Relaxed structures: CsAlSeTe

A uniaxial stress strained CsAlSeTe along [010]. Positive strain is tensile. Indices refer to the conventional cell of the ordered crystal (Fmmm). On the tetragonal axes of the simpler crystal in which Se and Te aren't told apart, [010] is of the type <110>. The atoms and the rest of the lattice relaxed, so that the only stress is the imposed one.

CsAlSeTe (Fmmm), relaxed in PBE (VASP):
{"group": "Fmmm", "cell": {"a": 6.994, "b": 12.421, "c": 13.161}, "sites": [["Al", "8g", 0.234, 0, 0.5], ["Cs", "8f", 0.25, 0.25, 0.25], ["Se", "8i", 0, 0, 0.3617], ["Te", "8h", 0, 0.1569, 0]]}

CsAlSeTe (Fmmm), -1.5% uniaxial strain along [010], relaxed in PBE (VASP):
{"group": "Fmmm", "cell": {"a": 6.998, "b": 12.235, "c": 13.245}, "sites": [["Al", "8g", 0.2343, 0, 0.5], ["Cs", "8f", 0.25, 0.25, 0.25], ["Se", "8i", 0, 0, 0.3626], ["Te", "8h", 0, 0.1591, 0]]}

CsAlSeTe (Fmmm), +1.5% uniaxial strain along [010], relaxed in PBE (VASP):
{"group": "Fmmm", "cell": {"a": 6.992, "b": 12.608, "c": 13.077}, "sites": [["Al", "8g", 0.2337, 0, 0.5], ["Cs", "8f", 0.25, 0.25, 0.25], ["Se", "8i", 0, 0, 0.3607], ["Te", "8h", 0, 0.1546, 0]]}

CsAlSeTe (Fmmm), +3% uniaxial strain along [010], relaxed in PBE (VASP):
{"group": "Fmmm", "cell": {"a": 6.99, "b": 12.794, "c": 12.992}, "sites": [["Al", "8g", 0.2334, 0, 0.5], ["Cs", "8f", 0.25, 0.25, 0.25], ["Se", "8i", 0, 0, 0.3597], ["Te", "8h", 0, 0.1524, 0]]}

CsAlSeTe (Fmmm), +3% uniaxial strain along [010], other dimensions held, relaxed in PBE (VASP):
{"group": "Fmmm", "cell": {"a": 6.994, "b": 12.794, "c": 13.161}, "sites": [["Al", "8g", 0.2337, 0, 0.5], ["Cs", "8f", 0.25, 0.25, 0.25], ["Se", "8i", 0, 0, 0.3615], ["Te", "8h", 0, 0.1527, 0]]}
